Trigonal BaYbPCl from first principles

BaYbPCl was modelled from BaYbPBr (R3m; itself made from YbTe by substitution) by replacing Br by Cl.

We optimised the atoms and lattice with plane-wave PBE in VASP, keeping the symmetry. For comparison we relaxed it with the machine-learned potential MACE-MPA-0+D3(BJ).

Computing times, on virtual CPUs of a shared server
Method | k-points | One run
PBE (VASP) | 7×7×7 | 82 s on 1 CPU
MACE-MPA-0+D3(BJ) | n/a | under 1 s on 1 CPU
One run is the wall time to compute the 4-atom cell from scratch, at fixed geometry with those k-points, plus any analysis of its bands, orbitals and charges, which differs between methods.

The formation energy's elemental references include orthorhombic P. PBE: The 4f electrons are frozen in the core as in Yb2+, so there are no 4f levels or moments. PBE (VASP): With the Yb_2 pseudopotential, volumes can be far from those in all-electron runs with the same functional: YbO's is 5% smaller and YbF2's over 10% smaller, while YbS's is 4% larger.

data_BaYbPCl
_symmetry_space_group_name_H-M 'R3m'
_symmetry_Int_Tables_number 160
_cell_length_a 4.4
_cell_length_b 4.4
_cell_length_c 21.69
_cell_angle_alpha 90
_cell_angle_beta 90
_cell_angle_gamma 120
loop_
_atom_site_label
_atom_site_fract_x
_atom_site_fract_y
_atom_site_fract_z
P1 0 0 0.0101
Cl1 0 0 0.49
Ba1 0 0 0.2605
Yb1 0 0 0.7395

Ba has 3 Cl at 3.40 and 3 P at 3.11 Å; Yb has 3 Cl at 3.12 and 3 P at 2.88 Å.

Property | PBE | MACE-MPA-0+D3(BJ)
Band gap (eV) | 1.30 | n/a
Formation energy (eV/atom) | −1.664 | −1.795
Volume per atom (Å³) | 30.31 | 29.42
Bulk modulus (GPa) | n/a | 34
Harmonic-mean electron mass (m_e) | 0.485 | n/a

In PBE the gap is indirect; the conduction edge is mainly Ba d and Yb d.

At 0 K, MACE-MPA-0+D3(BJ) finds no imaginary vibration in a supercell of 16 atoms.